Relaxed structures: Y2AlSi2

Films of Y2AlSi2 with (100) faces were cut to different thicknesses. Each has the bulk's composition, and bare surfaces. The in-plane lattice was held at the bulk's, and all atoms relaxed.

Y2AlSi2 (Immm), relaxed in PBEsol (GPAW):
{"group": "Immm", "cell": {"a": 4.05, "b": 5.659, "c": 8.654}, "sites": [["Al", "2a", 0, 0, 0], ["Si", "4h", 0, 0.211, 0.5], ["Y", "4j", 0, 0.5, 0.21]]}

The (100) surface of Y2AlSi2 (Immm), 4.1 Å film, relaxed in PBEsol (GPAW):
10
Lattice="5.6592 0 0 0 8.6536 0 0 0 15.0253" pbc="T T F"
Al 2.83 4.327 6.177
Y 0 2.392 6.402
Y 0 6.262 6.402
Si 1.606 0 6.838
Si 4.053 0 6.838
Si 1.223 4.327 8.188
Si 4.436 4.327 8.188
Y 2.83 1.935 8.623
Y 2.83 6.719 8.623
Al 0 0 8.848

The (100) surface of Y2AlSi2 (Immm), 6.1 Å film, relaxed in PBEsol (GPAW):
15
Lattice="5.6592 0 0 0 8.6536 0 0 0 17.0507" pbc="T T F"
Si 1.628 0 6.536
Si 4.032 0 6.536
Y 0 2.47 6.513
Al 2.83 4.327 6.477
Y 0 6.183 6.513
Al 0 0 8.525
Y 2.83 1.812 8.525
Si 1.224 4.327 8.525
Si 4.436 4.327 8.525
Y 2.83 6.841 8.525
Si 1.628 0 10.515
Si 4.032 0 10.515
Y 0 2.47 10.537
Y 0 6.183 10.537
Al 2.83 4.327 10.574

The (100) surface of Y2AlSi2 (Immm), 8.1 Å film, relaxed in PBEsol (GPAW):
20
Lattice="5.6592 0 0 0 8.6536 0 0 0 19.076" pbc="T T F"
Al 2.83 4.327 6.417
Si 1.628 0 6.538
Si 4.031 0 6.538
Y 0 2.409 6.479
Y 0 6.244 6.479
Si 1.222 4.327 8.411
Si 4.437 4.327 8.411
Al 0 0 8.546
Y 2.83 1.782 8.539
Y 2.83 6.871 8.539
Y 0 2.544 10.537
Al 2.83 4.327 10.53
Y 0 6.109 10.537
Si 1.607 0 10.665
Si 4.052 0 10.665
Si 1.202 4.327 12.538
Si 4.457 4.327 12.538
Y 2.83 1.917 12.597
Y 2.83 6.736 12.597
Al 0 0 12.659
